Relaxed structures: Hg3Zn2Se5

One point defect at a time was put into Hg3Zn2Se5: Zn vacancy (site 1 of 2); Zn vacancy (site 2 of 2); Hg vacancy (site 2 of 3). The perfect cell has 30 atoms. Its lattice was held, and the atoms relaxed.

A neutral Zn vacancy (site 1 of 2) in Hg3Zn2Se5 (Cm), 30-atom cell, relaxed in r2SCAN:
29
Lattice="-7.0004 6.3004 -0.0129 7.0004 6.3004 0.0129 5.0746 0 -9.0202" pbc="T T T"
Se 7.222 4.2 -8.588
Se 0.462 6.284 -8.572
Se 7.462 8.416 -8.559
Hg 8.259 6.184 -7.236
Hg 1.259 8.517 -7.249
Hg 1.315 4.2 -7.079
Se 3.941 4.2 -7.115
Se 3.897 8.394 -6.962
Se 10.898 6.307 -6.949
Hg 4.452 2.231 -5.474
Hg 4.452 6.17 -5.474
Hg 4.473 10.501 -5.408
Se 7.059 6.29 -4.776
Se 0.059 8.411 -4.789
Se 0.064 4.2 -4.71
Zn 0.614 10.501 -3.555
Zn 0.592 2.051 -3.489
Zn 0.592 6.35 -3.489
Se 3.049 2.097 -3.211
Se 3.049 6.304 -3.211
Se 3.055 10.501 -3.156
Hg 3.734 4.2 -1.655
Hg -3.037 6.331 -1.732
Hg 3.964 8.37 -1.719
Se -0.583 10.501 -1.363
Se -0.481 2.096 -1.3
Se -0.481 6.304 -1.3
Zn -0.014 8.401 -0.157
Zn 6.986 6.3 -0.144

A neutral Zn vacancy (site 1 of 2) in Hg3Zn2Se5 (Cm), 30-atom cell, relaxed in PBEsol:
29
Lattice="-6.9473 6.2623 -0.0146 6.9473 6.2623 0.0146 5.0337 0 -8.9556" pbc="T T T"
Se 7.129 4.175 -8.531
Se 0.463 6.249 -8.509
Se 7.41 8.363 -8.494
Hg 8.182 6.142 -7.184
Hg 1.235 8.47 -7.199
Se 3.938 4.175 -7.085
Hg 1.324 4.175 -7.048
Se 10.804 6.263 -6.89
Se 3.857 8.349 -6.905
Hg 4.418 2.208 -5.447
Hg 4.418 6.142 -5.447
Hg 4.454 10.437 -5.366
Se 0.057 8.358 -4.756
Se 0.078 4.175 -4.688
Se 7.004 6.254 -4.741
Zn 0.584 2.04 -3.455
Zn 0.584 6.309 -3.455
Zn 0.607 10.437 -3.527
Se 3.033 2.09 -3.189
Se 3.033 6.26 -3.189
Se 3.041 10.437 -3.129
Hg -3.022 6.301 -1.731
Hg 3.925 8.311 -1.716
Hg 3.698 4.175 -1.637
Se -0.477 2.114 -1.268
Se -0.477 6.236 -1.268
Se -0.587 10.437 -1.346
Zn -0.018 8.342 -0.156
Zn 6.929 6.27 -0.141

A neutral Zn vacancy (site 2 of 2) in Hg3Zn2Se5 (Cm), 30-atom cell, relaxed in r2SCAN:
29
Lattice="-7.0004 6.3004 -0.0129 7.0004 6.3004 0.0129 5.0746 0 -9.0202" pbc="T T T"
Se 7.477 4.189 -8.631
Se 0.462 6.3 -8.55
Se 7.477 8.412 -8.631
Hg 8.223 6.3 -7.178
Hg 1.141 4.147 -7.042
Se 3.843 4.211 -6.974
Se 3.843 8.39 -6.974
Hg 1.141 8.454 -7.042
Se 10.886 6.3 -6.92
Hg 4.608 2.154 -5.432
Hg 4.411 6.3 -5.356
Hg 4.608 10.447 -5.432
Se 7.043 6.3 -4.763
Se 0.101 4.233 -4.659
Se 0.101 8.368 -4.659
Zn 0.622 2.107 -3.585
Zn 0.622 10.494 -3.585
Se 2.844 6.3 -3.263
Se 3.065 2.061 -3.209
Se 3.065 10.539 -3.209
Hg 3.866 4.293 -1.92
Hg 3.866 8.308 -1.92
Hg -3.051 6.3 -1.702
Se -0.481 6.3 -1.382
Se -0.528 2.1 -1.348
Se -0.528 10.501 -1.348
Zn -0.016 4.254 -0.108
Zn 6.991 6.3 -0.07
Zn -0.016 8.347 -0.108

A neutral Zn vacancy (site 2 of 2) in Hg3Zn2Se5 (Cm), 30-atom cell, relaxed in PBEsol:
29
Lattice="-6.9473 6.2623 -0.0146 6.9473 6.2623 0.0146 5.0337 0 -8.9556" pbc="T T T"
Se 7.418 4.162 -8.562
Se 7.418 8.363 -8.562
Se 0.467 6.262 -8.493
Hg 8.165 6.262 -7.129
Hg 1.146 4.128 -7.001
Hg 1.146 8.397 -7.001
Se 3.819 4.188 -6.909
Se 10.806 6.262 -6.857
Se 3.819 8.337 -6.909
Hg 4.579 2.139 -5.388
Hg 4.579 10.386 -5.388
Hg 4.374 6.262 -5.295
Se 6.987 6.262 -4.733
Se 0.115 4.235 -4.622
Se 0.115 8.29 -4.622
Zn 0.612 2.102 -3.568
Zn 0.612 10.422 -3.568
Se 3.047 2.052 -3.184
Se 2.777 6.262 -3.24
Se 3.047 10.473 -3.184
Hg 3.816 4.273 -1.9
Hg 3.816 8.251 -1.9
Hg -3.029 6.262 -1.703
Se -0.463 6.262 -1.407
Se -0.536 2.088 -1.342
Se -0.536 10.437 -1.342
Zn -0.026 4.234 -0.112
Zn 6.938 6.262 -0.07
Zn -0.026 8.291 -0.112

A neutral Hg vacancy (site 2 of 3) in Hg3Zn2Se5 (Cm), 30-atom cell, relaxed in r2SCAN:
29
Lattice="-7.0004 6.3004 -0.0129 7.0004 6.3004 0.0129 5.0746 0 -9.0202" pbc="T T T"
Se 7.48 4.188 -8.572
Se 0.48 6.313 -8.585
Se 7.443 8.401 -8.541
Hg 1.393 4.231 -7.136
Hg 8.393 6.269 -7.124
Se 3.966 0.23 -6.865
Se 3.966 3.971 -6.865
Hg 1.083 8.401 -6.949
Se 3.816 8.401 -6.945
Hg 4.493 6.19 -5.559
Hg 4.493 10.611 -5.559
Se 0.065 4.216 -4.755
Se 7.065 6.285 -4.742
Se -0.165 8.401 -4.68
Zn 0.624 6.366 -3.554
Zn 0.624 10.435 -3.554
Zn 0.691 2.1 -3.529
Se 3.123 2.1 -3.445
Se 3.072 6.307 -3.236
Se 3.072 10.494 -3.236
Hg 3.766 4.083 -1.867
Hg -3.234 6.418 -1.88
Hg 3.845 8.401 -1.744
Se -0.511 2.1 -1.334
Se -0.568 6.296 -1.332
Se -0.568 10.505 -1.332
Zn -0.036 8.401 -0.085
Zn -0.032 4.225 -0.027
Zn 6.969 6.276 -0.014

A neutral Hg vacancy (site 2 of 3) in Hg3Zn2Se5 (Cm), 30-atom cell, relaxed in PBEsol:
29
Lattice="-6.9473 6.2623 -0.0146 6.9473 6.2623 0.0146 5.0337 0 -8.9556" pbc="T T T"
Se 7.426 4.161 -8.507
Se 0.479 6.276 -8.522
Se 7.395 8.35 -8.484
Hg 1.376 4.205 -7.094
Hg 8.323 6.232 -7.08
Hg 1.098 8.35 -6.908
Se 3.794 8.35 -6.878
Se 3.934 0.255 -6.789
Se 3.934 3.92 -6.789
Hg 4.452 6.143 -5.516
Hg 4.452 10.557 -5.516
Se 0.063 4.19 -4.729
Se 7.01 6.247 -4.714
Se -0.193 8.35 -4.668
Zn 0.697 2.087 -3.506
Zn 0.612 6.333 -3.537
Zn 0.612 10.366 -3.537
Se 3.123 2.087 -3.441
Se 3.049 6.267 -3.212
Se 3.049 10.433 -3.212
Hg 3.731 4.059 -1.853
Hg -3.217 6.378 -1.868
Hg 3.821 8.35 -1.743
Se -0.506 2.087 -1.321
Se -0.572 6.257 -1.322
Se -0.572 10.442 -1.322
Zn -0.035 8.35 -0.085
Zn -0.038 4.201 -0.013
Zn 6.909 6.237 0.002
